Relaxed structures: SrPb2Hf3O9

In SrPb2Hf3O9, every Sr atom was replaced by Ca or Ba. Each began in the structure of SrPb2Hf3O9, and the atoms and the lattice relaxed within its symmetry.

SrPb2Hf3O9 (Cmmm), unstable to distortion according to a learned potential, relaxed in PBEsol (Quantum ESPRESSO):
{"group": "Cmmm", "cell": {"a": 5.82, "b": 17.48, "c": 4.105}, "sites": [["Hf", "2c", 0, 0.5, 0.5], ["Hf", "4j", 0, 0.1677, 0.5], ["O", "2b", 0, 0.5, 0], ["O", "4f", 0.25, 0.25, 0.5], ["O", "4i", 0, 0.1577, 0], ["O", "8q", 0.2496, 0.0825, 0.5], ["Pb", "4i", 0, 0.3407, 0], ["Sr", "2a", 0, 0, 0]]}

SrPb2Hf3O9 (Cmmm), unstable to distortion according to a learned potential, relaxed in r2SCAN (VASP):
{"group": "Cmmm", "cell": {"a": 5.819, "b": 17.465, "c": 4.111}, "sites": [["Hf", "2c", 0, 0.5, 0.5], ["Hf", "4j", 0, 0.1672, 0.5], ["O", "2b", 0, 0.5, 0], ["O", "4f", 0.25, 0.25, 0.5], ["O", "4i", 0, 0.1612, 0], ["O", "8q", 0.2486, 0.0824, 0.5], ["Pb", "4i", 0, 0.3376, 0], ["Sr", "2a", 0, 0, 0]]}

SrPb2Hf3O9 (Cmmm), unstable to distortion according to a learned potential, relaxed in BEEF-vdW (VASP):
{"group": "Cmmm", "cell": {"a": 5.88, "b": 17.644, "c": 4.156}, "sites": [["Hf", "2c", 0, 0.5, 0.5], ["Hf", "4j", 0, 0.1668, 0.5], ["O", "2b", 0, 0.5, 0], ["O", "4f", 0.25, 0.25, 0.5], ["O", "4i", 0, 0.1624, 0], ["O", "8q", 0.2475, 0.0822, 0.5], ["Pb", "4i", 0, 0.3359, 0], ["Sr", "2a", 0, 0, 0]]}

CaPb2Hf3O9 (Cmmm), unstable to distortion according to a learned potential, relaxed in PBEsol (Quantum ESPRESSO):
{"group": "Cmmm", "cell": {"a": 5.819, "b": 17.404, "c": 4.086}, "sites": [["Ca", "2a", 0, 0, 0], ["Hf", "2c", 0, 0.5, 0.5], ["Hf", "4j", 0, 0.1672, 0.5], ["O", "2b", 0, 0.5, 0], ["O", "4f", 0.25, 0.25, 0.5], ["O", "4i", 0, 0.1509, 0], ["O", "8q", 0.2494, 0.4178, 0.5], ["Pb", "4i", 0, 0.3442, 0]]}

CaPb2Hf3O9 (Cmmm), unstable to distortion according to a learned potential, relaxed in BEEF-vdW (VASP):
{"group": "Cmmm", "cell": {"a": 5.871, "b": 17.573, "c": 4.14}, "sites": [["Ca", "2a", 0, 0, 0], ["Hf", "2c", 0, 0.5, 0.5], ["Hf", "4j", 0, 0.1665, 0.5], ["O", "2b", 0, 0.5, 0], ["O", "4f", 0.25, 0.25, 0.5], ["O", "4i", 0, 0.1566, 0], ["O", "8q", 0.2479, 0.0817, 0.5], ["Pb", "4i", 0, 0.3394, 0]]}

BaPb2Hf3O9 (Cmmm), unstable to distortion according to a learned potential, relaxed in PBEsol (Quantum ESPRESSO):
{"group": "Cmmm", "cell": {"a": 5.845, "b": 17.52, "c": 4.134}, "sites": [["Ba", "2a", 0, 0, 0], ["Hf", "2c", 0, 0.5, 0.5], ["Hf", "4j", 0, 0.1675, 0.5], ["O", "2b", 0, 0.5, 0], ["O", "4f", 0.25, 0.25, 0.5], ["O", "4i", 0, 0.1681, 0], ["O", "8q", 0.2492, 0.0834, 0.5], ["Pb", "4i", 0, 0.3324, 0]]}

BaPb2Hf3O9 (Cmmm), unstable to distortion according to a learned potential, relaxed in r2SCAN (VASP):
{"group": "Cmmm", "cell": {"a": 5.847, "b": 17.528, "c": 4.135}, "sites": [["Ba", "2a", 0, 0, 0], ["Hf", "2c", 0, 0.5, 0.5], ["Hf", "4j", 0, 0.1675, 0.5], ["O", "2b", 0, 0.5, 0], ["O", "4f", 0.25, 0.25, 0.5], ["O", "4i", 0, 0.1681, 0], ["O", "8q", 0.2496, 0.0836, 0.5], ["Pb", "4i", 0, 0.3327, 0]]}

BaPb2Hf3O9 (Cmmm), unstable to distortion according to a learned potential, relaxed in BEEF-vdW (VASP):
{"group": "Cmmm", "cell": {"a": 5.907, "b": 17.712, "c": 4.177}, "sites": [["Ba", "2a", 0, 0, 0], ["Hf", "2c", 0, 0.5, 0.5], ["Hf", "4j", 0, 0.1676, 0.5], ["O", "2b", 0, 0.5, 0], ["O", "4f", 0.25, 0.25, 0.5], ["O", "4i", 0, 0.1672, 0], ["O", "8q", 0.2494, 0.0834, 0.5], ["Pb", "4i", 0, 0.3335, 0]]}
